Crystal record: ZrTiCl8 (P2)

This crystal was derived from HfCl4 (P2/c) by replacing Hf by Ti, then making a 1 + 1 superlattice of Ti and Zr (001) planes.

PBE+D3(BJ): plane-wave DFT (GPAW), gave the structure
HSE06: hybrid DFT (VASP), at the PBE+D3(BJ) geometry
MACE-MPA-0+D3(BJ): machine-learned potential, relaxed for itself

Computing times, on virtual CPUs of a shared server
Method | k-points | One run
PBE+D3(BJ) (GPAW) | 5×5×4 | 5.5 min on 2 CPUs
HSE06 (VASP) | 3×3×2 | not given
MACE-MPA-0+D3(BJ) | n/a | under 1 s on 1 CPU
One run is the wall time to compute the 10-atom cell from scratch, at fixed geometry with those k-points, plus any analysis of its bands, orbitals and charges, which differs between methods.

Monoclinic, P2 (No. 3), with a = 6.052 Å, b = 7.285 Å, c = 6.184 Å, β = 108.0°
Cl 2e (0.253, 0.614, 0.727), 2e (0.276, 0.857, 0.258), 2e (0.230, 0.131, 0.764), 2e (0.262, 0.397, 0.269)
Zr 1b (0, 0.335, 1/2)
Ti 1d (1/2, 0.666, 1/2)

Zr has 6 Cl at 2.33 to 2.66 Å; Ti has 6 Cl at 2.19 to 2.58 Å.

At 0 K, MACE-MPA-0+D3(BJ) finds no imaginary vibration in a supercell of 80 atoms.

Method | Band gap (eV) | Formation energy (eV/atom) | Volume per atom (Å³) | Bulk modulus (GPa)
PBE+D3(BJ) | 2.44 | −1.813 | 25.93 | n/a
HSE06 | 3.70 | n/a | n/a | n/a
MACE-MPA-0+D3(BJ) | n/a | −1.883 | 27.09 | 15

In PBE+D3(BJ) the gap is indirect; the valence edge is mainly Cl p; the conduction edge is mainly Ti d. Local-orbital LDA in the program CP2K disagrees on the volume per atom, giving 23.57 Å³. mBJ in the program VASP has no result, as it failed a test of convergence.